Monoclinic CoPd2IrGe8 from first principles

CoPd2IrGe8 was modelled from Co3NiGe8 (C2; itself made from CoGe2 by substitution) by replacing 66.7% of the Co by Pd in an ordered pattern, then replacing Ni by Ir.

VASP relaxed the cell in r2SCAN, with PBE PAW potentials (Co, Ge_d, Pd, Ir), a 500 eV cutoff, Gaussian smearing of 0.1 eV. A copy was also relaxed with PBEsol (GPAW) and the machine-learned potential PET-OMat-S.

Computing times, on virtual CPUs of a shared Intel Xeon server
Method | k-points | One run
r2SCAN (VASP) | 6×6×6 | not given
r2SCAN (GPAW) | 6×6×6 | 6.3 min on 8 CPUs
PBEsol (GPAW) | 6×6×6 | 2.1 min on 8 CPUs
PET-OMat-S | n/a | under 1 s on 1 CPU
One run is the wall time to compute the 12-atom cell from scratch, at fixed geometry with those k-points, plus any analysis of its bands, orbitals and charges, which differs between methods.

The properties listed below are for a state with no moment on Co. The density of states is a broadened average over interpolated bands, and can be 20% or more from the value at the Fermi level itself.

Property | r2SCAN | PBEsol | PET-OMat-S
Formation energy (eV/atom) | −0.139 | −0.276 | −0.194
Volume per atom (Å³) | 16.25 | 16.06 | 16.77
Bulk modulus (GPa) | n/a | n/a | 116
Density of states within 0.4 eV of E_F (states/eV per atom) | 0.29 | 0.32 | n/a

It has no band gap in r2SCAN.

At 0 K, PET-OMat-S finds no imaginary vibration at the zone centre.

The crystal is monoclinic (C2). Its primitive cell in POSCAR format:
CoPd2IrGe8
1.0
2.9403 -5.6963 -0.0026
2.9403 5.6963 -0.0026
-0.0051 0 5.8195
Pd Co Ir Ge
2 1 1 8
Direct
0.622 0.378 0
0.8737 0.1263 0.5
0.3883 0.6117 0
0.1152 0.8848 0.5
0.3472 0.3552 0.6547
0.6448 0.6528 0.3453
0.1521 0.1613 0.1482
0.8387 0.8479 0.8518
0.4896 0.9811 0.7598
0.0189 0.5104 0.2402
0.4862 0.9768 0.2424
0.0232 0.5138 0.7576